Relaxed structures: In2Ga5P7

Biaxial strain was applied to In2Ga5P7 in the (0001) plane. Positive strain is tensile. Indices refer to the conventional cell of the ordered crystal (R3m). On the cubic axes of the simpler crystal in which Ga and In aren't told apart, (0001) is of the type {111}. The atoms and the rest of the lattice relaxed, so that the only stress is the imposed one.

In2Ga5P7 (R3m), -1.5% biaxial strain in the (0001) plane, relaxed in PBE (VASP):
{"group": "R3m", "cell": {"a": 3.923, "c": 69.002}, "sites": [["Ga", "3a", 0, 0, 0.1427], ["Ga", "3a", 0, 0, 0.2864], ["Ga", "3a", 0, 0, 0.5739], ["Ga", "3a", 0, 0, 0.7116], ["Ga", "3a", 0, 0, 0.999], ["In", "3a", 0, 0, 0.4268], ["In", "3a", 0, 0, 0.858], ["P", "3a", 0, 0, 0.1084], ["P", "3a", 0, 0, 0.2519], ["P", "3a", 0, 0, 0.3896], ["P", "3a", 0, 0, 0.5396], ["P", "3a", 0, 0, 0.677], ["P", "3a", 0, 0, 0.8208], ["P", "3a", 0, 0, 0.9645]]}

In2Ga5P7 (R3m), -0.75% biaxial strain in the (0001) plane, relaxed in PBE (VASP):
{"group": "R3m", "cell": {"a": 3.953, "c": 68.763}, "sites": [["Ga", "3a", 0, 0, 0.0009], ["Ga", "3a", 0, 0, 0.2883], ["Ga", "3a", 0, 0, 0.4261], ["Ga", "3a", 0, 0, 0.7135], ["Ga", "3a", 0, 0, 0.8572], ["In", "3a", 0, 0, 0.1419], ["In", "3a", 0, 0, 0.5731], ["P", "3a", 0, 0, 0.0356], ["P", "3a", 0, 0, 0.1793], ["P", "3a", 0, 0, 0.323], ["P", "3a", 0, 0, 0.4606], ["P", "3a", 0, 0, 0.6104], ["P", "3a", 0, 0, 0.7482], ["P", "3a", 0, 0, 0.8917]]}

In2Ga5P7 (R3m), +0.75% biaxial strain in the (0001) plane, relaxed in PBE (VASP):
{"group": "R3m", "cell": {"a": 4.012, "c": 68.301}, "sites": [["Ga", "3a", 0, 0, 0.0008], ["Ga", "3a", 0, 0, 0.2882], ["Ga", "3a", 0, 0, 0.4261], ["Ga", "3a", 0, 0, 0.7134], ["Ga", "3a", 0, 0, 0.8571], ["In", "3a", 0, 0, 0.1418], ["In", "3a", 0, 0, 0.5728], ["P", "3a", 0, 0, 0.0357], ["P", "3a", 0, 0, 0.1794], ["P", "3a", 0, 0, 0.3231], ["P", "3a", 0, 0, 0.4608], ["P", "3a", 0, 0, 0.6105], ["P", "3a", 0, 0, 0.7484], ["P", "3a", 0, 0, 0.8919]]}

In2Ga5P7 (R3m), +1.5% biaxial strain in the (0001) plane, relaxed in PBE (VASP):
{"group": "R3m", "cell": {"a": 4.042, "c": 68.079}, "sites": [["Ga", "3a", 0, 0, 0.0007], ["Ga", "3a", 0, 0, 0.2881], ["Ga", "3a", 0, 0, 0.426], ["Ga", "3a", 0, 0, 0.7134], ["Ga", "3a", 0, 0, 0.8571], ["In", "3a", 0, 0, 0.1417], ["In", "3a", 0, 0, 0.5727], ["P", "3a", 0, 0, 0.0358], ["P", "3a", 0, 0, 0.1795], ["P", "3a", 0, 0, 0.3232], ["P", "3a", 0, 0, 0.461], ["P", "3a", 0, 0, 0.6105], ["P", "3a", 0, 0, 0.7485], ["P", "3a", 0, 0, 0.892]]}

In2Ga5P7 (R3m), +1.5% biaxial strain in the (0001) plane, other dimensions held, relaxed in PBE (VASP):
{"group": "R3m", "cell": {"a": 4.042, "c": 68.529}, "sites": [["Ga", "3a", 0, 0, 0.0008], ["Ga", "3a", 0, 0, 0.2881], ["Ga", "3a", 0, 0, 0.4261], ["Ga", "3a", 0, 0, 0.7135], ["Ga", "3a", 0, 0, 0.8571], ["In", "3a", 0, 0, 0.1417], ["In", "3a", 0, 0, 0.5727], ["P", "3a", 0, 0, 0.0358], ["P", "3a", 0, 0, 0.1794], ["P", "3a", 0, 0, 0.3231], ["P", "3a", 0, 0, 0.4609], ["P", "3a", 0, 0, 0.6104], ["P", "3a", 0, 0, 0.7484], ["P", "3a", 0, 0, 0.8919]]}
